Relaxed structures: GeSi7

In GeSi7, one Ge atom in 4 was replaced by N or Sn. All runs used one cell of 32 atoms, in which the atoms and the lattice relaxed.

GeSi7 (Pm), relaxed in PBEsol (VASP):
{"group": "Pm", "cell": {"a": 6.355, "b": 3.845, "c": 6.657, "beta": 90.0}, "sites": [["Ge", "1a", 0.9362, 0, 0.1665], ["Si", "1a", 0.0648, 0, 0.8292], ["Si", "1a", 0.4374, 0, 0.8321], ["Si", "1a", 0.5576, 0, 0.1665], ["Si", "1b", 0.0652, 0.5, 0.3373], ["Si", "1b", 0.437, 0.5, 0.3346], ["Si", "1b", 0.5644, 0.5, 0.667], ["Si", "1b", 0.9374, 0.5, 0.6669]]}

GeSi7 (Pm), relaxed in LDA (CP2K):
{"group": "Pm", "cell": {"a": 6.303, "b": 3.809, "c": 6.596, "beta": 90.01}, "sites": [["Ge", "1a", 0.9364, 0, 0.1666], ["Si", "1a", 0.0647, 0, 0.8296], ["Si", "1a", 0.4373, 0, 0.8323], ["Si", "1a", 0.5583, 0, 0.1665], ["Si", "1b", 0.065, 0.5, 0.3369], ["Si", "1b", 0.4368, 0.5, 0.3344], ["Si", "1b", 0.5644, 0.5, 0.6669], ["Si", "1b", 0.9373, 0.5, 0.6668]]}

N substituting for Ge in GeSi7 (Pm), 1 in 4, relaxed in PBEsol (VASP):
32
Lattice="-6.253 0 -6.5602 6.2529 0 -6.5601 6.2529 -7.5634 0.0001" pbc="T T T"
Si 3.45 -3.823 -12.021
Ge -0.358 0 -12.007
Si 2.865 -1.848 -10.937
Si 6.757 -5.688 -10.847
Si 0.504 -1.875 -10.847
Si 3.511 -5.679 -8.799
Si 5.86 -5.715 -8.665
Si 3.501 -1.864 -8.699
Si -0.393 -1.849 -8.665
Si 0.379 -3.843 -7.744
Si 2.722 -3.802 -7.672
Si 6.632 -3.72 -7.744
Si -3.38 0 -7.602
Si 2.609 0 -7.598
Si 0.245 0 -7.335
Ge -0.403 -3.767 -5.47
Ge 5.85 -3.797 -5.47
Si 3.45 -3.741 -5.461
Si -2.382 0 -5.463
N -0.398 0 -5.475
Si 3.532 0 -5.474
Si 6.489 -5.955 -4.539
Si 0.236 -1.608 -4.539
Si 2.865 -5.715 -4.377
Si 8.856 -5.732 -4.403
Si 2.603 -1.832 -4.403
Si 5.849 -5.775 -2.27
Si -0.404 -1.789 -2.27
Si 3.511 -1.884 -2.239
Si 3.501 -5.7 -2.139
Si 2.722 -3.761 -1.112
Si 0.505 0 -1.078

N substituting for Ge in GeSi7 (Pm), 1 in 4, relaxed in LDA (CP2K):
32
Lattice="-6.2048 0 -6.5027 6.2043 0 -6.5022 6.2045 -7.4977 0.0002" pbc="T T T"
Si 3.428 -3.787 -11.916
Ge -0.358 0 -11.901
Si 6.696 -5.638 -10.756
Si 0.492 -1.86 -10.756
Si 2.834 -1.833 -10.842
Si 3.483 -5.63 -8.718
Si 5.813 -5.664 -8.59
Si -0.391 -1.834 -8.59
Si 3.475 -1.85 -8.626
Si 0.377 -3.808 -7.672
Si 6.581 -3.69 -7.672
Si 2.7 -3.768 -7.604
Si -3.364 0 -7.535
Si 2.596 0 -7.532
Si 0.251 0 -7.277
Ge 5.803 -3.767 -5.423
Ge -0.401 -3.731 -5.423
Si 3.428 -3.711 -5.414
Si -2.373 0 -5.415
N -0.392 0 -5.426
Si 3.508 0 -5.425
Si 6.448 -5.897 -4.495
Si 0.244 -1.601 -4.495
Si 8.795 -5.68 -4.364
Si 2.59 -1.817 -4.364
Si 2.834 -5.664 -4.339
Si 5.803 -5.722 -2.248
Si 3.484 -1.867 -2.215
Si -0.401 -1.776 -2.248
Si 3.475 -5.648 -2.124
Si 2.701 -3.729 -1.101
Si 0.493 0 -1.066

Sn substituting for Ge in GeSi7 (Pm), 1 in 4, relaxed in PBEsol (VASP):
32
Lattice="-6.3853 0 -6.6891 6.3856 0 -6.6894 6.3854 -7.7248 -0.0002" pbc="T T T"
Si 3.569 -3.849 -12.267
Ge -0.414 0 -12.27
Si 2.827 -5.778 -11.13
Si 6.773 -5.785 -11.143
Si 0.387 -1.939 -11.143
Si 2.752 -1.945 -11.135
Si 3.612 -5.794 -8.903
Si 5.987 -5.781 -8.944
Si -0.399 -1.944 -8.944
Si 3.612 -1.94 -8.928
Si 0.469 0 -7.963
Si 2.797 -3.859 -7.81
Si 6.808 -3.882 -7.815
Si 0.422 -3.843 -7.815
Si -3.627 0 -7.829
Si 2.828 0 -7.831
Ge -0.408 -3.861 -5.578
Si 3.569 -3.875 -5.577
Ge 5.978 -3.864 -5.579
Si -2.964 0 -5.576
Sn -0.411 0 -5.576
Si 3.552 0 -5.576
Si 2.751 -5.779 -4.446
Si 6.86 -5.691 -4.358
Si 0.474 -2.033 -4.358
Si 2.827 -1.947 -4.44
Si 3.612 -5.785 -2.239
Si 5.987 -5.765 -2.199
Si -0.399 -1.96 -2.198
Si 3.612 -1.931 -2.214
Si 0.389 0 -1.154
Si 2.797 -3.866 -1.12

Sn substituting for Ge in GeSi7 (Pm), 1 in 4, relaxed in LDA (CP2K):
32
Lattice="-6.3327 0 -6.6272 6.3333 0 -6.6277 6.333 -7.6541 -0.0003" pbc="T T T"
Si 3.544 -3.815 -12.153
Ge -0.41 0 -12.156
Si 2.8 -5.725 -11.028
Si 6.718 -5.734 -11.042
Si 0.385 -1.921 -11.041
Si 2.73 -1.927 -11.034
Si 5.938 -5.728 -8.861
Si -0.395 -1.926 -8.861
Si 3.582 -5.741 -8.822
Si 3.582 -1.922 -8.846
Si 0.461 0 -7.88
Si -3.596 0 -7.755
Si 2.802 0 -7.757
Si 0.417 -3.809 -7.74
Si 2.773 -3.823 -7.736
Si 6.75 -3.845 -7.74
Ge -0.403 -3.828 -5.525
Si 3.544 -3.839 -5.526
Ge 5.93 -3.826 -5.525
Si -2.927 0 -5.524
Sn -0.406 0 -5.523
Si 3.527 0 -5.524
Si 2.73 -5.727 -4.407
Si 2.8 -1.929 -4.401
Si 6.798 -5.643 -4.325
Si 0.465 -2.011 -4.324
Si 3.582 -5.732 -2.218
Si 5.937 -5.713 -2.18
Si -0.396 -1.941 -2.18
Si 3.582 -1.913 -2.195
Si 2.773 -3.831 -1.109
Si 0.387 0 -1.14
